Relaxed structures: ZrPd9Au2

In ZrPd9Au2, one Au atom in 4 was replaced by Cu or Ag. All runs used one cell of 24 atoms, in which the atoms and the lattice relaxed.

ZrPd9Au2 (P4/mmm), relaxed in r2SCAN:
{"group": "P4/mmm", "cell": {"a": 3.973, "c": 11.949}, "sites": [["Au", "2g", 0, 0, 0.3357], ["Pd", "1c", 0.5, 0.5, 0], ["Pd", "2e", 0, 0.5, 0.5], ["Pd", "2h", 0.5, 0.5, 0.3311], ["Pd", "4i", 0, 0.5, 0.1644], ["Zr", "1a", 0, 0, 0]]}

ZrPd9Au2 (P4/mmm), relaxed in PBEsol:
{"group": "P4/mmm", "cell": {"a": 3.94, "c": 11.843}, "sites": [["Au", "2g", 0, 0, 0.3357], ["Pd", "1c", 0.5, 0.5, 0], ["Pd", "2e", 0, 0.5, 0.5], ["Pd", "2h", 0.5, 0.5, 0.3319], ["Pd", "4i", 0, 0.5, 0.1653], ["Zr", "1a", 0, 0, 0]]}

ZrPd9Au2 (P4/mmm), relaxed in r2SCAN+SOC:
{"group": "P4/mmm", "cell": {"a": 3.971, "c": 11.944}, "sites": [["Au", "2g", 0, 0, 0.3359], ["Pd", "1c", 0.5, 0.5, 0], ["Pd", "2e", 0, 0.5, 0.5], ["Pd", "2h", 0.5, 0.5, 0.3313], ["Pd", "4i", 0, 0.5, 0.1647], ["Zr", "1a", 0, 0, 0]]}

ZrPd9Au2 (P4/mmm), relaxed in HSE06:
{"group": "P4/mmm", "cell": {"a": 3.967, "c": 11.999}, "sites": [["Au", "2g", 0, 0, 0.3349], ["Pd", "1c", 0.5, 0.5, 0], ["Pd", "2e", 0, 0.5, 0.5], ["Pd", "2h", 0.5, 0.5, 0.3297], ["Pd", "4i", 0, 0.5, 0.1627], ["Zr", "1a", 0, 0, 0]]}

Cu substituting for Au in ZrPd9Au2 (P4/mmm), 1 in 4, relaxed in r2SCAN:
{"group": "I4mm", "cell": {"a": 5.604, "c": 23.701}, "sites": [["Au", "2a", 0, 0, 0.3315], ["Au", "2a", 0, 0, 0.6679], ["Au", "2a", 0, 0, 0.8306], ["Cu", "2a", 0, 0, 0.1686], ["Pd", "4b", 0, 0.5, 0.0009], ["Pd", "4b", 0, 0.5, 0.1658], ["Pd", "4b", 0, 0.5, 0.3333], ["Pd", "8c", 0.2463, 0.2463, 0.2478], ["Pd", "8c", 0.2474, 0.2474, 0.0843], ["Pd", "8c", 0.25, 0.25, 0.4178], ["Zr", "2a", 0, 0, 0.0007], ["Zr", "2a", 0, 0, 0.5012]]}

Cu substituting for Au in ZrPd9Au2 (P4/mmm), 1 in 4, relaxed in PBEsol:
{"group": "I4mm", "cell": {"a": 5.558, "c": 23.507}, "sites": [["Au", "2a", 0, 0, 0.3316], ["Au", "2a", 0, 0, 0.6679], ["Au", "2a", 0, 0, 0.8307], ["Cu", "2a", 0, 0, 0.1684], ["Pd", "4b", 0, 0.5, 0.0009], ["Pd", "4b", 0, 0.5, 0.1661], ["Pd", "4b", 0, 0.5, 0.333], ["Pd", "8c", 0.2465, 0.2465, 0.248], ["Pd", "8c", 0.2474, 0.2474, 0.0846], ["Pd", "8c", 0.25, 0.25, 0.9173], ["Zr", "2a", 0, 0, 0.0007], ["Zr", "2a", 0, 0, 0.5012]]}

Cu substituting for Au in ZrPd9Au2 (P4/mmm), 1 in 4, relaxed in HSE06:
{"group": "I4mm", "cell": {"a": 5.596, "c": 23.824}, "sites": [["Au", "2a", 0, 0, 0.3319], ["Au", "2a", 0, 0, 0.6675], ["Au", "2a", 0, 0, 0.8314], ["Cu", "2a", 0, 0, 0.1682], ["Pd", "4b", 0, 0.5, 0.0007], ["Pd", "4b", 0, 0.5, 0.1651], ["Pd", "4b", 0, 0.5, 0.3342], ["Pd", "8c", 0.247, 0.247, 0.2482], ["Pd", "8c", 0.248, 0.248, 0.083], ["Pd", "8c", 0.2499, 0.2499, 0.4185], ["Zr", "2a", 0, 0, 0.0006], ["Zr", "2a", 0, 0, 0.5011]]}

Ag substituting for Au in ZrPd9Au2 (P4/mmm), 1 in 4, relaxed in r2SCAN:
{"group": "I4mm", "cell": {"a": 5.619, "c": 23.88}, "sites": [["Ag", "2a", 0, 0, 0.1675], ["Au", "2a", 0, 0, 0.3318], ["Au", "2a", 0, 0, 0.668], ["Au", "2a", 0, 0, 0.8324], ["Pd", "4b", 0, 0.5, 0], ["Pd", "4b", 0, 0.5, 0.1656], ["Pd", "4b", 0, 0.5, 0.3343], ["Pd", "8c", 0.2497, 0.2497, 0.5824], ["Pd", "8c", 0.2499, 0.2499, 0.4178], ["Pd", "8c", 0.25, 0.25, 0.7499], ["Zr", "2a", 0, 0, 0.0003], ["Zr", "2a", 0, 0, 0.5001]]}

Ag substituting for Au in ZrPd9Au2 (P4/mmm), 1 in 4, relaxed in PBEsol:
{"group": "I4mm", "cell": {"a": 5.57, "c": 23.674}, "sites": [["Ag", "2a", 0, 0, 0.1676], ["Au", "2a", 0, 0, 0.3318], ["Au", "2a", 0, 0, 0.6679], ["Au", "2a", 0, 0, 0.8323], ["Pd", "4b", 0, 0.5, 0], ["Pd", "4b", 0, 0.5, 0.166], ["Pd", "4b", 0, 0.5, 0.3339], ["Pd", "8c", 0.2498, 0.2498, 0.5828], ["Pd", "8c", 0.2499, 0.2499, 0.4173], ["Pd", "8c", 0.25, 0.25, 0.7499], ["Zr", "2a", 0, 0, 0.0003], ["Zr", "2a", 0, 0, 0.5001]]}

Ag substituting for Au in ZrPd9Au2 (P4/mmm), 1 in 4, relaxed in r2SCAN+SOC:
{"group": "I4mm", "cell": {"a": 5.616, "c": 23.87}, "sites": [["Ag", "2a", 0, 0, 0.1676], ["Au", "2a", 0, 0, 0.3317], ["Au", "2a", 0, 0, 0.668], ["Au", "2a", 0, 0, 0.8324], ["Pd", "4b", 0, 0.5, 0.1657], ["Pd", "4b", 0, 0.5, 0.3342], ["Pd", "4b", 0, 0.5, 0.5], ["Pd", "8c", 0.2496, 0.2496, 0.5824], ["Pd", "8c", 0.2498, 0.2498, 0.7499], ["Pd", "8c", 0.2499, 0.2499, 0.4176], ["Zr", "2a", 0, 0, 0.0003], ["Zr", "2a", 0, 0, 0.5001]]}

Ag substituting for Au in ZrPd9Au2 (P4/mmm), 1 in 4, relaxed in HSE06:
{"group": "I4mm", "cell": {"a": 5.609, "c": 24.006}, "sites": [["Ag", "2a", 0, 0, 0.1672], ["Au", "2a", 0, 0, 0.3322], ["Au", "2a", 0, 0, 0.6675], ["Au", "2a", 0, 0, 0.833], ["Pd", "4b", 0, 0.5, 0.1649], ["Pd", "4b", 0, 0.5, 0.3351], ["Pd", "4b", 0, 0.5, 0.4999], ["Pd", "8c", 0.2496, 0.2496, 0.5814], ["Pd", "8c", 0.2496, 0.2496, 0.75], ["Pd", "8c", 0.2498, 0.2498, 0.4186], ["Zr", "2a", 0, 0, 0.0002], ["Zr", "2a", 0, 0, 0.5001]]}
